Crystal record: ScTa3Nb5 (Imm2)

This crystal was modelled from TiNb8 (I4/mmm) by replacing Ti by Sc, then replacing 37.5% of the Nb by Ta in an ordered pattern.

r2SCAN: meta-GGA DFT (our DFT code), gave the structure
HSE06: hybrid DFT (our DFT code), relaxed for itself
PBEsol: plane-wave DFT (our DFT code), relaxed for itself
PET-OMAD-S: machine-learned potential, relaxed for itself

Computing times, on virtual CPUs of a shared AMD EPYC server
Method | k-points | One run
r2SCAN (our DFT code) | 10×10×10 | 2.6 min on 2 CPUs
r2SCAN (VASP) | 10×10×10 | not given
PBEsol (our DFT code) | 10×10×10 | 3.5 min on 1 CPU
r2SCAN-L (VASP) | 10×10×10 | not given
r2SCAN+D3(BJ)+SOC (our DFT code) | 10×10×10 | 2.8 min on 6 CPUs
HSE06 (our DFT code) | 10×10×10 | 2.4 min on 16 CPUs
PET-OMAD-S | n/a | under 1 s on 1 CPU
One run is the wall time to compute the 9-atom cell from scratch, at fixed geometry with those k-points, plus any analysis of its bands, orbitals and charges, which differs between methods.

HSE06 tends to make a metal's bands too wide and its moments too large, so a GGA is often nearer to measurement. The density of states is a broadened average over interpolated bands, and can be 20% or more from the value at the Fermi level itself. The k-mesh alone can make changes of about 3% in the density of states, so its trend here is hardly resolved.

data_ScTa3Nb5
_symmetry_space_group_name_H-M 'Imm2'
_symmetry_Int_Tables_number 44
_cell_length_a 3.326
_cell_length_b 10.005
_cell_length_c 10.036
_cell_angle_alpha 90
_cell_angle_beta 90
_cell_angle_gamma 90
loop_
_atom_site_label
_atom_site_fract_x
_atom_site_fract_y
_atom_site_fract_z
Sc1 0 0 0.9987
Ta1 0 0.3218 0.3245
Nb1 0 0.3272 0.6729
Ta2 0 0 0.3374
Nb2 0 0 0.6652
Nb3 0 0.3358 0.0019

At 0 K, PET-OMAD-S finds no imaginary vibration in a supercell of 36 atoms. In r2SCAN it is unstable against its elements.

Method | Formation energy (eV/atom) | Volume per atom (Å³) | Bulk modulus (GPa) | Density of states within 0.4 eV of E_F (states/eV per atom)
r2SCAN | 0.082 | 18.55 | n/a | 1.31
HSE06 | 0.087 | 18.56 | n/a | 1.07
PBEsol | 0.075 | 18.02 | n/a | 1.36
PET-OMAD-S | 0.074 | 18.00 | 131 | n/a

It has no band gap in r2SCAN, and the states at the Fermi level are mainly Nb d and Ta d. It has none in HSE06 either.